Relaxed structures: Zr2CN

Films of Zr2CN with (10-10) faces were cut to different thicknesses. Each has the bulk's composition, and bare surfaces. Indices refer to the conventional cell of the ordered crystal (R-3m). On the cubic axes of the simpler crystal in which C and N aren't told apart, (10-10) is of the type {211}. The in-plane lattice was held at the bulk's, and all atoms relaxed.

The (10-10) surface of Zr2CN (R-3m), 5.6 Å film, relaxed in PBEsol:
24
Lattice="15.9929 0 0 0 3.2618 0 0 0 17.707" pbc="T T F"
Zr 1.397 1.631 6.735
C 5.464 1.631 6.741
N 13.43 1.631 6.718
Zr 9.217 1.631 6.777
Zr 14.519 0 7.344
C 10.454 0 7.431
N 2.539 0 7.461
Zr 6.572 0 7.493
Zr 11.984 1.631 8.179
C 0.03 1.631 8.338
Zr 4.03 1.631 8.264
N 8.038 1.631 8.517
N 13.286 0 9.19
Zr 1.301 0 9.443
C 5.301 0 9.369
Zr 9.339 0 9.528
N 2.792 1.631 10.246
Zr 14.752 1.631 10.214
C 10.87 1.631 10.276
Zr 6.805 1.631 10.363
Zr 12.107 0 10.93
Zr 3.934 0 10.971
N 7.893 0 10.989
C 15.86 0 10.966
